Sn2Pb3Si3 (Amm2)

This crystal was derived from Sn2Ge3Si3 (Amm2; itself made from Si by substitution) by replacing Ge by Pb.

The geometry is from r2SCAN (VASP, 520 eV cutoff) under symmetry constraints. Values from the machine-learned potential SevenNet-l3i5, SCAN+rVV10 (VASP) and revTPSS (VASP) follow a separate relaxation.

Computing times, on virtual CPUs of a shared Intel Xeon server
Method | k-points | One run
r2SCAN (VASP) | 8×5×5 | not given
r2SCAN (GPAW) | 8×5×5 | 3.2 min on 8 CPUs
SCAN+rVV10 (VASP) | 8×5×5 | not given
revTPSS (VASP) | 8×5×5 | not given
HSE06 (VASP) | 10×6×6 | not given
SevenNet-l3i5 | n/a | under 1 s on 1 CPU
One run is the wall time to compute the 8-atom cell from scratch, at fixed geometry with those k-points, plus any analysis of its bands, orbitals and charges, which differs between methods. HSE06 (VASP) takes its exact exchange from every second k-point along each axis.

SCAN+rVV10 is the meta-GGA SCAN with nonlocal correlation for dispersion forces. The density of states is a broadened average over interpolated bands, and can be 20% or more from the value at the Fermi level itself.

The crystal is orthorhombic (Amm2). Its primitive cell in extended XYZ format, in Å:
8
Lattice="4.3765 0 0 0 4.4748 6.3778 0 -4.4748 6.3778" pbc="T T T"
Si 2.188 -2.234 4.829
Si 0 0 1.536
Si 2.188 2.234 4.829
Pb 2.188 0 3.183
Pb 0 0 7.877
Pb 2.188 0 9.783
Sn 0 -2.385 6.304
Sn 0 2.385 6.304

Formation energy (eV/atom): r2SCAN gives 0.298, SevenNet-l3i5 gives 0.318, SCAN+rVV10 gives 0.297, revTPSS gives 0.399
Volume per atom (Å³): r2SCAN gives 31.23, SevenNet-l3i5 gives 32.47, SCAN+rVV10 gives 30.43, revTPSS gives 31.47
Bulk modulus (GPa): SevenNet-l3i5 gives 45
Density of states at E_F (states/eV per atom): r2SCAN gives 0.12, SCAN+rVV10 gives 0.11, revTPSS gives 0.16

It has no band gap in r2SCAN. It has none in HSE06 either.

At 0 K, SevenNet-l3i5 finds no imaginary vibration in a supercell of 16 atoms. In r2SCAN it is unstable against its elements.